Relaxed structures: SrNiCuSi

Superlattices of SrNiCuSi and SrNiCuGe were built with (0001) interfaces. Each has n planes of Si and then n of Ge, and n was varied. Each stands free: its atoms and lattice relaxed, so the two kinds of layer share one in-plane lattice. The two pure crystals are given unstrained, in the same structure.

Sr2Ni2Cu2SiGe (P3m1), 1 + 1 superlattice, relaxed in PBEsol (VASP):
{"group": "P3m1", "cell": {"a": 4.083, "c": 10.49}, "sites": [["Cu", "1b", "1/3", "2/3", 0.7154], ["Cu", "1c", "2/3", "1/3", 0.2123], ["Ge", "1a", 0, 0, 0.2678], ["Ni", "1b", "1/3", "2/3", 0.2836], ["Ni", "1c", "2/3", "1/3", 0.7833], ["Si", "1a", 0, 0, 0.7625], ["Sr", "1b", "1/3", "2/3", 0.9982], ["Sr", "1c", "2/3", "1/3", 0.5021]]}

Sr2Ni2Cu2SiGe (P3m1), 2 + 2 superlattice, relaxed in r2SCAN (VASP):
{"group": "P3m1", "cell": {"a": 4.106, "c": 21.132}, "sites": [["Cu", "1b", "1/3", "2/3", 0.3571], ["Cu", "1b", "1/3", "2/3", 0.8582], ["Cu", "1c", "2/3", "1/3", 0.1067], ["Cu", "1c", "2/3", "1/3", 0.6089], ["Ge", "1a", 0, 0, 0.133], ["Ge", "1a", 0, 0, 0.3836], ["Ni", "1b", "1/3", "2/3", 0.1415], ["Ni", "1b", "1/3", "2/3", 0.6412], ["Ni", "1c", "2/3", "1/3", 0.3919], ["Ni", "1c", "2/3", "1/3", 0.8907], ["Si", "1a", 0, 0, 0.6315], ["Si", "1a", 0, 0, 0.8809], ["Sr", "1b", "1/3", "2/3", 0.5007], ["Sr", "1b", "1/3", "2/3", 0.9992], ["Sr", "1c", "2/3", "1/3", 0.25], ["Sr", "1c", "2/3", "1/3", 0.75]]}

Sr2Ni2Cu2SiGe (P3m1), 2 + 2 superlattice, relaxed in PBEsol (VASP):
{"group": "P3m1", "cell": {"a": 4.086, "c": 20.93}, "sites": [["Cu", "1b", "1/3", "2/3", 0.3565], ["Cu", "1b", "1/3", "2/3", 0.8577], ["Cu", "1c", "2/3", "1/3", 0.106], ["Cu", "1c", "2/3", "1/3", 0.6083], ["Ge", "1a", 0, 0, 0.133], ["Ge", "1a", 0, 0, 0.3836], ["Ni", "1b", "1/3", "2/3", 0.1419], ["Ni", "1b", "1/3", "2/3", 0.6416], ["Ni", "1c", "2/3", "1/3", 0.3923], ["Ni", "1c", "2/3", "1/3", 0.8912], ["Si", "1a", 0, 0, 0.6316], ["Si", "1a", 0, 0, 0.8811], ["Sr", "1b", "1/3", "2/3", 0.5009], ["Sr", "1b", "1/3", "2/3", 0.9993], ["Sr", "1c", "2/3", "1/3", 0.2501], ["Sr", "1c", "2/3", "1/3", 0.7501]]}

SrNiCuGe (P63mc), relaxed in PBEsol (VASP):
{"group": "P6_3mc", "cell": {"a": 4.125, "c": 10.478}, "sites": [["Cu", "2b", "1/3", "2/3", 0.7132], ["Ge", "2a", 0, 0, 0.2663], ["Ni", "2b", "1/3", "2/3", 0.2831], ["Sr", "2b", "1/3", "2/3", 0]]}
